Relaxed structures: Pt3Al

In Pt3Al, one Pt atom in 24 (site 2 of 3) was replaced by Zn or Ga. All runs used one cell of 32 atoms, in which the atoms and the lattice relaxed.

Pt3Al (P4/mbm), relaxed in r2SCAN+D3(BJ)-ATM:
{"group": "P4/mbm", "cell": {"a": 5.459, "c": 7.863}, "sites": [["Al", "4f", 0, 0.5, 0.2628], ["Pt", "4e", 0, 0, 0.2461], ["Pt", "4g", 0.1904, 0.3096, 0], ["Pt", "4h", 0.2356, 0.7356, 0.5]]}

Zn substituting for Pt (site 2 of 3) in Pt3Al (P4/mbm), 1 in 24, relaxed in r2SCAN:
{"group": "Imm2", "cell": {"a": 7.691, "b": 15.828, "c": 7.732}, "sites": [["Al", "4d", 0, 0.13, 0.9989], ["Al", "4d", 0, 0.1308, 0.5021], ["Al", "4d", 0, 0.3644, 0.506], ["Al", "4d", 0, 0.3666, 0.9978], ["Pt", "2a", 0, 0, 0.3107], ["Pt", "2a", 0, 0, 0.6925], ["Pt", "2b", 0, 0.5, 0.6814], ["Pt", "4c", 0.1859, 0.5, 0.9982], ["Pt", "4c", 0.1971, 0, 0.9973], ["Pt", "4d", 0, 0.2477, 0.2398], ["Pt", "4d", 0, 0.249, 0.762], ["Pt", "8e", 0.2396, 0.2483, 0.5012], ["Pt", "8e", 0.2399, 0.3782, 0.2542], ["Pt", "8e", 0.25, 0.3774, 0.7494], ["Zn", "2b", 0, 0.5, 0.2921]]}

Zn substituting for Pt (site 2 of 3) in Pt3Al (P4/mbm), 1 in 24, relaxed in PBEsol:
{"group": "Imm2", "cell": {"a": 7.647, "b": 15.754, "c": 7.715}, "sites": [["Al", "4d", 0, 0.1329, 0.0027], ["Al", "4d", 0, 0.1337, 0.4941], ["Al", "4d", 0, 0.3704, 0.4978], ["Al", "4d", 0, 0.3709, 0.0012], ["Pt", "2a", 0, 0, 0.3085], ["Pt", "2b", 0, 0.5, 0.3011], ["Pt", "2b", 0, 0.5, 0.6959], ["Pt", "4c", 0.1911, 0, 0.001], ["Pt", "4c", 0.2043, 0.5, 0.0032], ["Pt", "4d", 0, 0.2505, 0.238], ["Pt", "4d", 0, 0.2519, 0.7609], ["Pt", "8e", 0.2389, 0.2515, 0.499], ["Pt", "8e", 0.2413, 0.1224, 0.7464], ["Pt", "8e", 0.2495, 0.3771, 0.7504], ["Zn", "2a", 0, 0, 0.7133]]}

Zn substituting for Pt (site 2 of 3) in Pt3Al (P4/mbm), 1 in 24, relaxed in r2SCAN+D3(BJ)-ATM:
{"group": "Imm2", "cell": {"a": 7.668, "b": 15.797, "c": 7.717}, "sites": [["Al", "4d", 0, 0.1334, 0.0022], ["Al", "4d", 0, 0.1353, 0.4942], ["Al", "4d", 0, 0.3693, 0.4978], ["Al", "4d", 0, 0.3701, 0.0011], ["Pt", "2a", 0, 0, 0.3176], ["Pt", "2b", 0, 0.5, 0.3069], ["Pt", "2b", 0, 0.5, 0.6898], ["Pt", "4c", 0.1861, 0, 0.0016], ["Pt", "4c", 0.1978, 0.5, 0.0027], ["Pt", "4d", 0, 0.2509, 0.2376], ["Pt", "4d", 0, 0.2522, 0.7609], ["Pt", "8e", 0.239, 0.2517, 0.4989], ["Pt", "8e", 0.2402, 0.1219, 0.7459], ["Pt", "8e", 0.25, 0.1227, 0.2505], ["Zn", "2a", 0, 0, 0.7081]]}

Zn substituting for Pt (site 2 of 3) in Pt3Al (P4/mbm), 1 in 24, relaxed in HSE06:
{"group": "Imm2", "cell": {"a": 7.677, "b": 15.793, "c": 7.709}, "sites": [["Al", "4d", 0, 0.1332, 0.0029], ["Al", "4d", 0, 0.1359, 0.4927], ["Al", "4d", 0, 0.3697, 0.4975], ["Al", "4d", 0, 0.3708, 0.0016], ["Pt", "2a", 0, 0, 0.316], ["Pt", "2b", 0, 0.5, 0.3058], ["Pt", "2b", 0, 0.5, 0.6913], ["Pt", "4c", 0.1871, 0, 0.0018], ["Pt", "4c", 0.2, 0.5, 0.0035], ["Pt", "4d", 0, 0.2504, 0.2383], ["Pt", "4d", 0, 0.2527, 0.76], ["Pt", "8e", 0.2398, 0.1224, 0.7459], ["Pt", "8e", 0.2401, 0.2518, 0.4987], ["Pt", "8e", 0.2494, 0.3774, 0.7506], ["Zn", "2a", 0, 0, 0.7094]]}

Ga substituting for Pt (site 2 of 3) in Pt3Al (P4/mbm), 1 in 24, relaxed in r2SCAN:
{"group": "Imm2", "cell": {"a": 7.688, "b": 15.82, "c": 7.752}, "sites": [["Al", "4d", 0, 0.1346, 0.0066], ["Al", "4d", 0, 0.137, 0.4899], ["Al", "4d", 0, 0.3697, 0.4982], ["Al", "4d", 0, 0.3705, 0.0003], ["Ga", "2a", 0, 0, 0.7157], ["Pt", "2a", 0, 0, 0.3173], ["Pt", "2b", 0, 0.5, 0.3068], ["Pt", "2b", 0, 0.5, 0.6909], ["Pt", "4c", 0.1868, 0, 0.002], ["Pt", "4c", 0.1983, 0.5, 0.0026], ["Pt", "4d", 0, 0.2533, 0.7595], ["Pt", "4d", 0, 0.2538, 0.2386], ["Pt", "8e", 0.2349, 0.1213, 0.7444], ["Pt", "8e", 0.2403, 0.2521, 0.4985], ["Pt", "8e", 0.2488, 0.1227, 0.2506]]}

Ga substituting for Pt (site 2 of 3) in Pt3Al (P4/mbm), 1 in 24, relaxed in PBEsol:
{"group": "Imm2", "cell": {"a": 7.647, "b": 15.713, "c": 7.749}, "sites": [["Al", "4d", 0, 0.1276, 0.9992], ["Al", "4d", 0, 0.128, 0.5019], ["Al", "4d", 0, 0.3656, 0.5105], ["Al", "4d", 0, 0.3664, 0.9931], ["Ga", "2b", 0, 0.5, 0.2757], ["Pt", "2a", 0, 0, 0.2968], ["Pt", "2a", 0, 0, 0.7042], ["Pt", "2b", 0, 0.5, 0.6984], ["Pt", "4c", 0.196, 0.5, 0.9999], ["Pt", "4c", 0.2114, 0, 0.996], ["Pt", "4d", 0, 0.2472, 0.2387], ["Pt", "4d", 0, 0.2475, 0.7623], ["Pt", "8e", 0.2374, 0.3775, 0.2545], ["Pt", "8e", 0.2385, 0.2481, 0.5012], ["Pt", "8e", 0.2498, 0.377, 0.7497]]}

Ga substituting for Pt (site 2 of 3) in Pt3Al (P4/mbm), 1 in 24, relaxed in r2SCAN+D3(BJ)-ATM:
{"group": "Imm2", "cell": {"a": 7.666, "b": 15.79, "c": 7.736}, "sites": [["Al", "4d", 0, 0.1345, 0.0066], ["Al", "4d", 0, 0.1368, 0.49], ["Al", "4d", 0, 0.3698, 0.4981], ["Al", "4d", 0, 0.3705, 0.0003], ["Ga", "2a", 0, 0, 0.7156], ["Pt", "2a", 0, 0, 0.3165], ["Pt", "2b", 0, 0.5, 0.306], ["Pt", "2b", 0, 0.5, 0.6915], ["Pt", "4c", 0.187, 0, 0.0018], ["Pt", "4c", 0.199, 0.5, 0.0026], ["Pt", "4d", 0, 0.2531, 0.7593], ["Pt", "4d", 0, 0.2535, 0.2389], ["Pt", "8e", 0.2355, 0.1214, 0.7447], ["Pt", "8e", 0.2405, 0.252, 0.4985], ["Pt", "8e", 0.2491, 0.1227, 0.2505]]}

Ga substituting for Pt (site 2 of 3) in Pt3Al (P4/mbm), 1 in 24, relaxed in HSE06:
{"group": "Imm2", "cell": {"a": 7.677, "b": 15.752, "c": 7.737}, "sites": [["Al", "4d", 0, 0.1278, 0.9989], ["Al", "4d", 0, 0.129, 0.5019], ["Al", "4d", 0, 0.3634, 0.5118], ["Al", "4d", 0, 0.3659, 0.9924], ["Ga", "2b", 0, 0.5, 0.2801], ["Pt", "2a", 0, 0, 0.3031], ["Pt", "2a", 0, 0, 0.697], ["Pt", "2b", 0, 0.5, 0.6901], ["Pt", "4c", 0.1905, 0.5, 0.9996], ["Pt", "4c", 0.2056, 0, 0.9955], ["Pt", "4d", 0, 0.2459, 0.2396], ["Pt", "4d", 0, 0.2468, 0.7623], ["Pt", "8e", 0.2343, 0.3778, 0.2555], ["Pt", "8e", 0.2397, 0.2478, 0.5016], ["Pt", "8e", 0.2494, 0.3773, 0.7494]]}
